Relaxed structures: Pb3CdSeTe3

A uniaxial stress strained Pb3CdSeTe3 along [010]. Positive strain is tensile. Indices refer to the conventional cell of the ordered crystal (Pmmm). The atoms and the rest of the lattice relaxed, so that the only stress is the imposed one.

Pb3CdSeTe3 (Pmmm), -1.2% uniaxial strain along [010], relaxed in PBEsol (VASP):
{"group": "Pmmm", "cell": {"a": 4.417, "b": 6.23, "c": 8.792}, "sites": [["Cd", "1g", 0, 0.5, 0.5], ["Pb", "1e", 0, 0.5, 0], ["Pb", "2s", 0.5, 0, 0.239], ["Se", "1a", 0, 0, 0], ["Te", "1c", 0, 0, 0.5], ["Te", "2t", 0.5, 0.5, 0.2675]]}

Pb3CdSeTe3 (Pmmm), -2.4% uniaxial strain along [010], relaxed in PBEsol (VASP) (doubtful):
{"group": "Pmmm", "cell": {"a": 4.422, "b": 6.154, "c": 8.798}, "sites": [["Cd", "1g", 0, 0.5, 0.5], ["Pb", "1e", 0, 0.5, 0], ["Pb", "2s", 0.5, 0, 0.2385], ["Se", "1a", 0, 0, 0], ["Te", "1c", 0, 0, 0.5], ["Te", "2t", 0.5, 0.5, 0.2674]]}

Pb3CdSeTe3 (Pmmm), -3.6% uniaxial strain along [010], relaxed in PBEsol (VASP):
{"group": "Pmmm", "cell": {"a": 4.434, "b": 6.078, "c": 8.789}, "sites": [["Cd", "1g", 0, 0.5, 0.5], ["Pb", "1e", 0, 0.5, 0], ["Pb", "2s", 0.5, 0, 0.2378], ["Se", "1a", 0, 0, 0], ["Te", "1c", 0, 0, 0.5], ["Te", "2t", 0.5, 0.5, 0.2673]]}

Pb3CdSeTe3 (Pmmm), -3.6% uniaxial strain along [010], other dimensions held, relaxed in PBEsol (VASP):
{"group": "Pmmm", "cell": {"a": 4.413, "b": 6.078, "c": 8.784}, "sites": [["Cd", "1g", 0, 0.5, 0.5], ["Pb", "1e", 0, 0.5, 0], ["Pb", "2s", 0.5, 0, 0.2379], ["Se", "1a", 0, 0, 0], ["Te", "1c", 0, 0, 0.5], ["Te", "2t", 0.5, 0.5, 0.2673]]}
